NbTiN (P4/nmm)

NbTiN was derived from NbMoN (P4/nmm) by replacing Mo by Ti.

Structure relaxed by r2SCAN in our DFT code. Relaxed separately: the hybrid HSE06 (our DFT code).

Computing times, on virtual CPUs of a shared AMD EPYC server
Method | k-points | One run
r2SCAN (our DFT code) | 11×11×5 | 30 s on 1 CPU
r2SCAN+SOC (our DFT code) | 11×11×5 | 1.9 min on 1 CPU
HSE06 (our DFT code) | 9×9×4 | 61 s on 2 CPUs
HSE12+SOC (our DFT code) | 9×9×4 | 2.4 min on 8 CPUs
One run is the wall time to compute the 6-atom cell from scratch, at fixed geometry with those k-points, plus any analysis of its bands, orbitals and charges, which differs between methods.

The plasma energy is the unscreened one, from the bands' slopes on the Fermi surface, which was sampled on a fine grid of its own, and not on the k-mesh. It is not the plasmon's energy, which is shifted by transitions between bands. Among metals that have been measured, Drude fits to optical data mostly come within 10% of such values for simple and noble metals. They are up to about 40% lower for transition metals and their compounds, and lower still for strongly correlated ones. The mean over directions is a root mean square, and can be far from the value in any one direction: here the values in the basal plane and along c differ by a factor of up to 3.7. The product ρλ of resistivity and mean free path follows from the Fermi surface alone, which was sampled on a fine grid of its own, and not on the k-mesh. It assumes one mean free path λ for all electrons, and gives neither ρ nor λ by itself. The smaller it is, the less resistivity a thin film's or wire's surfaces add. As a guide to real films it is rough: among metals that have been measured, fits to resistivity against thickness match it for some, and are larger for most, at times tenfold. The mean over directions is a harmonic one, and can be far from the value in any one direction: here the values in the basal plane and along c differ by a factor of up to 9.7. HSE06 tends to make a metal's bands too wide and its moments too large, so a GGA is often nearer to measurement.

The crystal is tetragonal (P4/nmm). Its primitive cell in POSCAR format:
NbTiN
1.0
3.1295 0 0
0 3.1295 0
0 0 7.964
N Nb Ti
2 2 2
Direct
0.5 0 0.8523
0 0.5 0.1477
0.5 0 0.1257
0 0.5 0.8743
0.5 0 0.6014
0 0.5 0.3986

Method | Formation energy (eV/atom) | Volume per atom (Å³) | Drude plasma energy (mean over directions), in eV | Resistivity times mean free path, ρλ (mean over directions), in 10⁻¹⁶ Ω m²
r2SCAN | −0.952 | 13.00 | 5.24 | 12.9
HSE06 | −0.925 | 12.81 | n/a | n/a

It has no band gap in r2SCAN, and the states at the Fermi level are mainly Nb d and Ti d. It has none in HSE06 or HSE12+SOC either.

At 0 K, PBEsol in our DFT code finds an imaginary vibration in a supercell of 192 atoms, which may only come from too few k-points, though PBEsol in the program VASP finds no imaginary vibration at the zone centre.